Relaxed structures: Hg4Zn3Se2Te5

In Hg4Zn3Se2Te5, one Hg atom in 12 (site 3 of 4) was replaced by Li, Ga or In. All runs used one cell of 42 atoms, in which the atoms and the lattice relaxed.

Hg4Zn3Se2Te5 (Cm), relaxed in r2SCAN:
{"group": "Cm", "cell": {"a": 7.652, "b": 4.417, "c": 25.585, "beta": 95.72}, "sites": [["Hg", "2a", 0.0028, 0, 0.0084], ["Hg", "2a", 0.072, 0.5, 0.7158], ["Hg", "2a", 0.1406, 0, 0.4215], ["Hg", "2a", 0.3588, 0.5, 0.5766], ["Se", "2a", 0.2493, 0.5, 0.2479], ["Se", "2a", 0.3934, 0.5, 0.6801], ["Te", "2a", 0.0395, 0, 0.1185], ["Te", "2a", 0.1089, 0.5, 0.827], ["Te", "2a", 0.1769, 0, 0.5312], ["Te", "2a", 0.321, 0, 0.9631], ["Te", "2a", 0.4589, 0, 0.3765], ["Zn", "2a", 0.2171, 0.5, 0.1513], ["Zn", "2a", 0.2864, 0, 0.8595], ["Zn", "2a", 0.4243, 0, 0.2727]]}

Hg4Zn3Se2Te5 (Cm), relaxed in PBEsol:
{"group": "Cm", "cell": {"a": 7.594, "b": 4.383, "c": 25.339, "beta": 95.74}, "sites": [["Hg", "2a", 0.0028, 0, 0.0082], ["Hg", "2a", 0.072, 0.5, 0.7156], ["Hg", "2a", 0.1406, 0, 0.4215], ["Hg", "2a", 0.3588, 0.5, 0.5764], ["Se", "2a", 0.2494, 0.5, 0.2483], ["Se", "2a", 0.3934, 0.5, 0.6802], ["Te", "2a", 0.0395, 0, 0.1184], ["Te", "2a", 0.1089, 0.5, 0.827], ["Te", "2a", 0.1769, 0, 0.5313], ["Te", "2a", 0.321, 0, 0.9632], ["Te", "2a", 0.459, 0, 0.3768], ["Zn", "2a", 0.2171, 0.5, 0.1512], ["Zn", "2a", 0.2864, 0, 0.8593], ["Zn", "2a", 0.4242, 0, 0.2725]]}

Li substituting for Hg (site 3 of 4) in Hg4Zn3Se2Te5 (Cm), 1 in 12, relaxed in r2SCAN:
42
Lattice="-0.0001 7.5864 -0.0006 6.57 -3.7933 -0.0006 -2.1864 -1.2623 -25.4674" pbc="T T T"
Te -0.001 0 -24.498
Te 4.384 0.005 -24.499
Te 2.197 3.794 -24.499
Zn -0.001 -0.001 -21.827
Zn 4.384 0.007 -21.828
Zn 2.198 3.793 -21.828
Te 4.384 -2.518 -21.01
Te 2.186 1.262 -21.01
Te 0.011 5.056 -21.01
Hg 4.384 -2.517 -18.129
Hg 2.188 1.263 -18.128
Hg 0.012 5.055 -18.129
Se 4.385 2.532 -17.345
Se 2.194 -1.262 -17.218
Se 0.004 2.531 -17.218
Li 4.38 2.529 -14.917
Hg 2.189 -1.268 -14.471
Hg -0.004 2.53 -14.471
Te -0.176 -0.101 -13.589
Te 4.378 0.205 -13.591
Te 2.367 3.689 -13.591
Hg 0.031 0.018 -10.854
Hg 4.384 -0.029 -10.856
Hg 2.167 3.811 -10.856
Te 4.383 -2.537 -9.632
Te 2.202 1.271 -9.632
Te -0.005 5.064 -9.632
Zn 4.379 -2.521 -7.009
Zn 2.183 1.26 -7.009
Zn 0.006 5.053 -7.009
Se 2.19 -1.265 -6.332
Se -0.001 2.529 -6.332
Se 4.379 2.528 -6.343
Zn 2.192 -1.266 -3.886
Zn 0 2.531 -3.886
Zn 4.378 2.528 -3.897
Te -0.001 -0.001 -3.028
Te 4.38 0.001 -3.02
Te 2.191 3.792 -3.02
Hg -0.001 -0.001 -0.241
Hg 4.38 0.001 -0.229
Hg 2.191 3.792 -0.229

Li substituting for Hg (site 3 of 4) in Hg4Zn3Se2Te5 (Cm), 1 in 12, relaxed in PBEsol:
42
Lattice="0.0012 7.5219 -0.0016 6.5148 -3.7599 -0.0016 -2.1629 -1.2488 -25.2707" pbc="T T T"
Te 0.003 0.002 -24.309
Te 4.353 0.01 -24.311
Te 2.186 3.765 -24.311
Zn 0.001 0.001 -21.661
Zn 4.351 0.012 -21.663
Zn 2.186 3.762 -21.663
Te 4.351 -2.491 -20.846
Te 2.17 1.253 -20.846
Te 0.018 5.013 -20.846
Hg 4.351 -2.484 -17.992
Hg 2.165 1.25 -17.99
Hg 0.024 5.01 -17.992
Se 4.352 2.513 -17.251
Se 2.179 -1.249 -17.081
Se 0.008 2.512 -17.081
Li 4.349 2.511 -14.844
Hg 2.174 -1.256 -14.372
Hg 0 2.511 -14.372
Te -0.183 -0.106 -13.483
Te 4.344 0.223 -13.488
Te 2.366 3.651 -13.488
Hg 0.023 0.013 -10.762
Hg 4.351 -0.012 -10.767
Hg 2.165 3.775 -10.767
Te 4.349 -2.505 -9.557
Te 2.18 1.259 -9.556
Te 0.005 5.019 -9.557
Zn 4.343 -2.499 -6.936
Zn 2.166 1.251 -6.936
Zn 0.008 5.011 -6.936
Se 2.172 -1.253 -6.289
Se 0.001 2.508 -6.289
Se 4.344 2.508 -6.304
Zn 2.175 -1.254 -3.854
Zn 0.001 2.511 -3.854
Zn 4.343 2.507 -3.867
Te -0.001 0 -3.004
Te 4.344 0.003 -2.994
Te 2.175 3.761 -2.994
Hg -0.002 -0.001 -0.24
Hg 4.343 0.003 -0.224
Hg 2.174 3.76 -0.224

Ga substituting for Hg (site 3 of 4) in Hg4Zn3Se2Te5 (Cm), 1 in 12, relaxed in r2SCAN:
42
Lattice="-0.0267 7.6689 -0.0137 6.6281 -3.8575 -0.0137 -2.1218 -1.225 -25.3366" pbc="T T T"
Te 4.516 0.037 -24.41
Te 0.11 0.063 -24.396
Te 2.29 3.892 -24.41
Zn 4.521 0.039 -21.779
Zn 0.119 0.069 -21.766
Zn 2.294 3.896 -21.779
Te 4.538 -2.518 -20.944
Te 2.333 1.347 -20.939
Te 0.088 5.189 -20.944
Hg 4.476 -2.57 -18.118
Hg 2.253 1.301 -18.117
Hg 0.012 5.161 -18.118
Se 2.29 -1.245 -17.275
Se 0.067 2.606 -17.275
Se 4.474 2.583 -17.029
Hg 2.233 -1.26 -14.657
Hg 0.025 2.564 -14.657
Ga 4.442 2.565 -14.578
Te 4.471 0.125 -13.554
Te 2.344 3.809 -13.554
Te -0.046 -0.027 -13.517
Hg -0.085 -0.049 -10.661
Hg 4.374 0.013 -10.712
Hg 2.198 3.781 -10.712
Te 4.397 -2.543 -9.581
Te 2.158 1.246 -9.587
Te -0.004 5.079 -9.581
Zn 4.411 -2.571 -6.918
Zn 2.192 1.265 -6.922
Zn -0.021 5.106 -6.918
Se 2.21 -1.283 -6.309
Se 4.402 2.542 -6.337
Se -0.006 2.556 -6.309
Zn 4.417 2.55 -3.873
Zn 2.219 -1.276 -3.848
Zn 0.005 2.56 -3.848
Te 0.02 0.012 -3.001
Te 4.432 -0.002 -3.028
Te 2.214 3.839 -3.028
Hg 0.007 0.004 -0.192
Hg 4.42 -0.007 -0.228
Hg 2.204 3.831 -0.228

Ga substituting for Hg (site 3 of 4) in Hg4Zn3Se2Te5 (Cm), 1 in 12, relaxed in PBEsol:
42
Lattice="-0.0207 7.6103 -0.01 6.5804 -3.8231 -0.01 -2.129 -1.2292 -25.0806" pbc="T T T"
Te 4.451 0.021 -24.159
Te 2.244 3.844 -24.159
Te 0.074 0.043 -24.149
Zn 0.077 0.044 -21.537
Zn 4.449 0.018 -21.546
Zn 2.24 3.844 -21.546
Te 4.463 -2.519 -20.727
Te 2.275 1.313 -20.722
Te 0.05 5.125 -20.727
Hg 4.424 -2.551 -17.921
Hg 2.227 1.286 -17.919
Hg 0.003 5.107 -17.921
Se 2.247 -1.246 -17.099
Se 0.044 2.569 -17.099
Se 4.424 2.554 -16.89
Hg 2.218 -1.25 -14.494
Hg 0.026 2.546 -14.494
Ga 4.4 2.54 -14.432
Te -0.049 -0.028 -13.389
Te 4.429 0.108 -13.408
Te 2.308 3.782 -13.408
Hg -0.058 -0.033 -10.57
Hg 4.368 0.027 -10.596
Hg 2.207 3.769 -10.596
Te 4.385 -2.514 -9.488
Te 2.159 1.247 -9.493
Te 0.015 5.054 -9.488
Zn 4.385 -2.546 -6.84
Zn 2.182 1.26 -6.843
Zn -0.012 5.071 -6.84
Se 2.199 -1.269 -6.254
Se 0.001 2.539 -6.254
Se 4.378 2.528 -6.279
Zn 2.202 -1.266 -3.804
Zn 0.005 2.54 -3.804
Zn 4.387 2.533 -3.826
Te 0.017 0.01 -2.971
Te 4.398 0 -2.992
Te 2.199 3.809 -2.992
Hg -0.002 -0.001 -0.186
Hg 4.38 -0.01 -0.216
Hg 2.181 3.798 -0.216

In substituting for Hg (site 3 of 4) in Hg4Zn3Se2Te5 (Cm), 1 in 12, relaxed in r2SCAN:
42
Lattice="-0.028 7.6823 -0.0164 6.6391 -3.8653 -0.0164 -2.1098 -1.2181 -25.5041" pbc="T T T"
Te 0.126 0.073 -24.585
Te 4.54 0.052 -24.6
Te 2.315 3.906 -24.6
Zn 0.136 0.078 -21.953
Zn 4.548 0.053 -21.968
Zn 2.32 3.912 -21.968
Te 4.566 -2.504 -21.135
Te 2.351 1.357 -21.133
Te 0.115 5.207 -21.135
Hg 4.492 -2.54 -18.309
Hg 2.25 1.299 -18.311
Hg 0.046 5.16 -18.309
Se 2.308 -1.236 -17.41
Se 0.083 2.617 -17.41
Se 4.498 2.597 -17.316
Hg 2.244 -1.262 -14.804
Hg 0.03 2.574 -14.804
In 4.45 2.569 -14.692
Te 4.484 0.004 -13.553
Te 2.245 3.881 -13.553
Te 0.07 0.04 -13.528
Hg -0.067 -0.039 -10.677
Hg 4.377 -0.01 -10.708
Hg 2.18 3.796 -10.708
Te 4.407 -2.567 -9.592
Te 2.172 1.254 -9.595
Te -0.02 5.1 -9.592
Zn 4.419 -2.581 -6.931
Zn 2.196 1.268 -6.932
Zn -0.026 5.117 -6.931
Se 2.214 -1.286 -6.324
Se 4.409 2.545 -6.345
Se -0.007 2.561 -6.324
Zn 2.226 -1.279 -3.862
Zn 0.006 2.567 -3.862
Zn 4.423 2.554 -3.882
Te 0.023 0.013 -3.02
Te 4.441 -0.002 -3.042
Te 2.218 3.847 -3.042
Hg 0.011 0.007 -0.212
Hg 4.429 -0.008 -0.239
Hg 2.207 3.84 -0.239

In substituting for Hg (site 3 of 4) in Hg4Zn3Se2Te5 (Cm), 1 in 12, relaxed in PBEsol:
42
Lattice="-0.0211 7.6182 -0.0111 6.587 -3.8274 -0.0111 -2.1247 -1.2267 -25.2642" pbc="T T T"
Te 0.079 0.046 -24.35
Te 4.462 0.029 -24.361
Te 2.256 3.849 -24.361
Zn 0.081 0.047 -21.738
Zn 4.462 0.027 -21.748
Zn 2.255 3.85 -21.748
Te 4.476 -2.509 -20.928
Te 2.279 1.316 -20.929
Te 0.066 5.131 -20.928
Hg 4.43 -2.527 -18.125
Hg 2.215 1.279 -18.127
Hg 0.027 5.1 -18.125
Se 2.253 -1.244 -17.245
Se 0.049 2.573 -17.245
Se 4.435 2.561 -17.183
Hg 2.221 -1.26 -14.652
Hg 0.019 2.554 -14.652
In 4.409 2.545 -14.555
Te 0.067 0.039 -13.402
Te 4.43 -0.012 -13.414
Te 2.205 3.842 -13.414
Hg -0.033 -0.019 -10.589
Hg 4.372 0.001 -10.6
Hg 2.186 3.786 -10.6
Te 4.392 -2.538 -9.502
Te 2.179 1.258 -9.504
Te -0.002 5.073 -9.502
Zn 4.39 -2.552 -6.857
Zn 2.187 1.263 -6.858
Zn -0.015 5.077 -6.857
Se 2.202 -1.272 -6.271
Se 0 2.543 -6.271
Se 4.384 2.531 -6.287
Zn 2.207 -1.268 -3.82
Zn 0.006 2.545 -3.82
Zn 4.391 2.535 -3.835
Te 0.02 0.011 -2.99
Te 4.404 -0.001 -3.005
Te 2.201 3.814 -3.005
Hg 0 0 -0.207
Hg 4.385 -0.012 -0.226
Hg 2.182 3.803 -0.226
